Computed properties of Yb4P2O (I4/mmm)

Yb4P2O was built from Yb4As2O (I4/mmm) by replacing As by P.

How was it computed?
The geometry is from HSE06 (VASP, 520 eV cutoff) under symmetry constraints. Values from r2SCAN (VASP) and the machine-learned potential MACE-MPA-0 follow a separate relaxation.

Computing times, on virtual CPUs of a shared Intel Xeon server
Method | k-points | One run
HSE06 (VASP) | 3×3×3 | 3.9 min on 2 CPUs
r2SCAN (VASP) | 6×6×6 | 2.5 min on 1 CPU
r2SCAN+D4 (VASP) | 6×6×6 | 3.4 min on 1 CPU
PBE0 (VASP) | 4×4×4 | 3.1 min on 12 CPUs
MACE-MPA-0 | n/a | under 1 s on 1 CPU
One run is the wall time to compute the 7-atom cell from scratch, at fixed geometry with those k-points, plus any analysis of its bands, orbitals and charges, which differs between methods. Semilocal runs correct the energies, forces and stresses of HSE06 (VASP) for a coarse k-mesh, and a single run's time leaves them out.

A machine-learned potential finds that this structure, once disturbed, distorts and gains at least 134 meV per atom. The formation energy's elemental references include orthorhombic P. Optical values are for the mean permittivity over polarisations, from direct transitions, broadened by 0.1 eV or more, and lack excitons, local fields and phonons. They have a k-mesh of their own (10×10×10), which can leave them a few per cent off. For HSE06 they come from its own bands, often on a coarser mesh. The onset of absorption is not the band gap. In tests on known crystals, it was typically 23% too low in PBEsol and 8% too low in r2SCAN, but 9% too high with the hybrid HSE06. HSE06: The 4f electrons are frozen in the core as in Yb2+, so there are no 4f levels or moments. r2SCAN: The 4f electrons are frozen in the core as in Yb2+, so there are no 4f levels or moments. HSE06 (VASP): With the Yb_2 pseudopotential, volumes can be far from those in all-electron runs with the same functional: YbO's is 5% smaller and YbF2's over 10% smaller, while YbS's is 4% larger. r2SCAN (VASP): With the Yb_2 pseudopotential, volumes can be far from those in all-electron runs with the same functional: YbO's is 5% smaller and YbF2's over 10% smaller, while YbS's is 4% larger. The HSE06 k-mesh is coarse, which can put its gap about 0.1 eV off.

What does the calculation predict?
Property | HSE06 | r2SCAN | MACE-MPA-0
Band gap (eV) | 1.69 | 1.28 | n/a
Formation energy (eV/atom) | n/a | −2.181 | −1.832
Volume per atom (Å³) | 20.73 | 20.41 | 21.04
Onset of strong absorption (10 per μm), in eV | 2.96 | 2.51 | n/a

In HSE06 the gap is indirect; the valence edge is mainly P p. All-electron LDA in the program FLEUR disagrees on the band gap, giving 0.00 eV. PBE0 typically makes a semiconductor's gap 0.5 eV too wide. The hybrid PBE0 in the program VASP disagrees on the band gap, giving 2.33 eV.

What is known of its stability?
At 0 K, PBEsol in the program VASP finds no imaginary vibration at the zone centre.

Where are the atoms?
Tetragonal, I4/mmm (No. 139), with a = 4.422 Å, c = 14.837 Å
O 2a (0, 0, 0)
P 4e (0, 0, 0.3642)
Yb 4c (0, 1/2, 0), 4e (0, 0, 0.1708)